Relaxed structures: CsRb3Au4

Films of CsRb3Au4 were cut with (10-10) or (11-20) faces. Each has the bulk's composition, and bare surfaces. Indices refer to the conventional cell of the ordered crystal (R-3m). On the cubic axes of the simpler crystal in which Rb and Cs aren't told apart, (10-10) is of the type {211} and (11-20) is of the type {110}. The in-plane lattice was held at the bulk's, and all atoms relaxed.

CsRb3Au4 (R-3m), relaxed in PBEsol:
{"group": "R-3m", "cell": {"a": 5.741, "c": 28.151}, "sites": [["Au", "6c", 0, 0, 0.1267], ["Au", "6c", 0, 0, 0.377], ["Cs", "3a", 0, 0, 0], ["Rb", "3b", 0, 0, 0.5], ["Rb", "6c", 0, 0, 0.2499]]}

CsRb3Au4 (R-3m), relaxed in r2SCAN:
{"group": "R-3m", "cell": {"a": 5.859, "c": 28.743}, "sites": [["Au", "6c", 0, 0, 0.1271], ["Au", "6c", 0, 0, 0.3775], ["Cs", "3a", 0, 0, 0], ["Rb", "3b", 0, 0, 0.5], ["Rb", "6c", 0, 0, 0.2497]]}

The (10-10) surface of CsRb3Au4 (R-3m), 8.3 Å film, relaxed in HSE06:
40
Lattice="29.4685 0 0 0 6.0013 0 0 0 19.6294" pbc="T T F"
Cs 9.507 3.001 6.218
Au 20.644 3.001 6.333
Rb 2.158 3.001 6.411
Rb 24.29 3.001 6.443
Au 27.918 3.001 6.427
Au 5.754 3.001 6.49
Au 13.276 3.001 6.531
Rb 16.917 3.001 6.484
Cs 19.781 0 8.01
Au 1.403 0 8.058
Rb 5.019 0 8.071
Au 8.723 0 8.086
Rb 12.393 0 8.103
Au 16.046 0 8.1
Au 23.55 0 8.149
Rb 27.134 0 8.085
Au 11.07 3.001 9.713
Cs 0 3.001 9.815
Au 3.76 3.001 9.797
Rb 7.385 3.001 9.804
Rb 14.734 3.001 9.815
Rb 22.084 3.001 9.825
Au 25.708 3.001 9.832
Au 18.398 3.001 9.917
Rb 2.335 0 11.545
Au 5.918 0 11.48
Au 13.423 0 11.529
Rb 17.076 0 11.526
Au 20.745 0 11.543
Cs 9.687 0 11.62
Rb 24.449 0 11.558
Au 28.065 0 11.571
Rb 12.552 3.001 13.146
Au 16.193 3.001 13.098
Au 23.715 3.001 13.14
Au 1.55 3.001 13.203
Rb 5.179 3.001 13.186
Rb 27.311 3.001 13.218
Au 8.824 3.001 13.296
Cs 19.962 3.001 13.411

The (10-10) surface of CsRb3Au4 (R-3m), 8.3 Å film, relaxed in PBEsol:
40
Lattice="28.1504 0 0 0 5.7415 0 0 0 19.6294" pbc="T T F"
Cs 8.878 2.871 6.228
Rb 1.922 2.871 6.415
Au 19.664 2.871 6.547
Rb 16.08 2.871 6.605
Rb 23.172 2.871 6.61
Au 26.623 2.871 6.622
Au 12.492 2.871 6.838
Au 5.318 2.871 6.875
Au 1.291 0 8.137
Rb 11.794 0 8.107
Rb 4.788 0 8.155
Au 8.347 0 8.174
Au 15.239 0 8.235
Cs 18.776 0 8.156
Au 22.362 0 8.247
Rb 25.85 0 8.228
Au 10.602 2.871 9.353
Au 3.652 2.871 9.522
Cs 0 2.871 9.815
Rb 7.14 2.871 9.825
Rb 14.075 2.871 9.815
Rb 21.01 2.871 9.804
Au 24.499 2.871 10.108
Au 17.549 2.871 10.276
Rb 2.3 0 11.402
Au 5.788 0 11.382
Au 12.911 0 11.395
Cs 9.375 0 11.473
Rb 16.356 0 11.523
Au 19.804 0 11.456
Rb 23.362 0 11.474
Au 26.859 0 11.493
Au 15.659 2.871 12.791
Au 22.832 2.871 12.755
Au 1.527 2.871 13.007
Rb 4.979 2.871 13.019
Rb 12.071 2.871 13.025
Au 8.486 2.871 13.083
Rb 26.229 2.871 13.214
Cs 19.272 2.871 13.402

The (10-10) surface of CsRb3Au4 (R-3m), 8.3 Å film, relaxed in r2SCAN:
40
Lattice="28.745 0 0 0 5.859 0 0 0 19.6294" pbc="T T F"
Cs 9.247 2.93 6.258
Rb 2.077 2.93 6.435
Au 20.157 2.93 6.438
Rb 23.698 2.93 6.506
Au 27.242 2.93 6.533
Au 5.604 2.93 6.644
Au 12.945 2.93 6.648
Rb 16.499 2.93 6.551
Au 1.33 0 8.094
Rb 4.875 0 8.112
Au 8.467 0 8.143
Rb 12.059 0 8.127
Cs 19.257 0 8.064
Au 15.598 0 8.177
Au 22.931 0 8.211
Rb 26.45 0 8.153
Au 3.686 2.93 9.749
Au 10.812 2.93 9.676
Cs 0 2.93 9.815
Rb 7.226 2.93 9.823
Rb 14.372 2.93 9.815
Rb 21.519 2.93 9.806
Au 25.059 2.93 9.88
Au 17.933 2.93 9.953
Au 5.814 0 11.418
Rb 2.295 0 11.477
Au 13.146 0 11.452
Rb 16.686 0 11.502
Au 20.278 0 11.486
Rb 23.87 0 11.517
Au 27.415 0 11.536
Cs 9.488 0 11.566
Au 15.8 2.93 12.981
Au 23.141 2.93 12.986
Au 1.503 2.93 13.097
Rb 5.047 2.93 13.124
Rb 12.246 2.93 13.078
Au 8.588 2.93 13.191
Rb 26.668 2.93 13.195
Cs 19.498 2.93 13.372

The (11-20) surface of CsRb3Au4 (R-3m), 11.5 Å film, relaxed in HSE06:
32
Lattice="10.416 0.0045 0 -3.462 9.8012 0 0 0 21.6119" pbc="T T F"
Cs -1.731 4.901 6.132
Au 8.652 1.176 6.343
Au -1.698 8.63 6.343
Rb 5.208 0.002 6.365
Rb 1.764 2.452 6.397
Rb 5.19 7.354 6.397
Au 5.149 3.663 6.461
Au 1.805 6.143 6.461
Au 0.023 3.731 9.205
Au 6.931 6.074 9.205
Cs 0 0 9.337
Au 3.537 1.249 9.285
Rb 6.967 2.443 9.303
Rb -0.013 7.363 9.303
Au 3.417 8.556 9.285
Rb 3.477 4.903 9.355
Rb 5.208 0.002 12.257
Rb 1.718 2.462 12.309
Au 5.148 3.656 12.327
Cs -1.731 4.901 12.275
Au 1.806 6.15 12.327
Rb 5.236 7.344 12.309
Au 8.662 1.174 12.407
Au -1.708 8.632 12.407
Au 3.536 1.242 15.15
Rb 6.921 2.453 15.215
Rb 3.477 4.903 15.247
Rb 0.033 7.353 15.215
Au 3.418 8.564 15.15
Au 0.033 3.729 15.269
Au 6.921 6.076 15.269
Cs 0 0 15.48

The (11-20) surface of CsRb3Au4 (R-3m), 11.5 Å film, relaxed in PBEsol:
32
Lattice="9.9518 -0.0004 0 -3.3121 9.3768 0 0 0 21.6119" pbc="T T F"
Cs -1.656 4.688 6.164
Rb 4.976 0 6.316
Au 8.736 0.822 6.392
Rb 1.776 2.553 6.406
Rb 4.864 6.823 6.406
Au -2.096 8.555 6.392
Au 4.992 3.501 7.278
Au 1.648 5.876 7.278
Au 3.587 1.465 8.955
Au 0.113 3.918 9.012
Au 6.527 5.459 9.012
Au 3.053 7.911 8.955
Rb 6.981 2.094 9.393
Rb -0.341 7.283 9.393
Cs 0 0 9.474
Rb 3.32 4.688 9.88
Rb 4.976 0 11.732
Cs -1.656 4.688 12.138
Rb 1.315 2.594 12.219
Rb 5.325 6.782 12.219
Au 8.183 0.77 12.6
Au -1.543 8.606 12.6
Au 4.709 3.223 12.657
Au 1.93 6.154 12.657
Au 3.304 1.187 14.333
Au 3.335 8.189 14.333
Rb 6.52 2.135 15.206
Au -0.44 3.866 15.22
Au 7.08 5.51 15.22
Rb 0.12 7.242 15.206
Rb 3.32 4.688 15.296
Cs 0 0 15.448

The (11-20) surface of CsRb3Au4 (R-3m), 11.5 Å film, relaxed in r2SCAN:
32
Lattice="10.1612 0.0017 0 -3.3799 9.5688 0 0 0 21.6119" pbc="T T F"
Cs -1.69 4.784 6.176
Rb 5.081 0.001 6.418
Rb 1.718 2.408 6.438
Rb 5.063 7.162 6.438
Au 8.453 1.142 6.487
Au -1.672 8.428 6.487
Au 5.035 3.569 6.677
Au 1.746 6.002 6.677
Au 0.019 3.675 9.173
Au 6.762 5.896 9.173
Au 3.461 1.251 9.255
Au 3.32 8.32 9.255
Cs 0 0 9.401
Rb 6.83 2.355 9.394
Rb -0.048 7.215 9.394
Rb 3.391 4.785 9.458
Rb 5.081 0.001 12.154
Rb 1.642 2.431 12.218
Cs -1.69 4.784 12.211
Rb 5.14 7.14 12.218
Au 8.452 1.111 12.439
Au 5.01 3.535 12.357
Au 1.771 6.035 12.357
Au -1.671 8.459 12.439
Au 3.436 1.217 14.935
Au 3.345 8.353 14.935
Au 0.018 3.644 15.125
Au 6.763 5.927 15.125
Rb 6.753 2.378 15.174
Rb 3.391 4.785 15.194
Rb 0.028 7.192 15.174
Cs 0 0 15.436
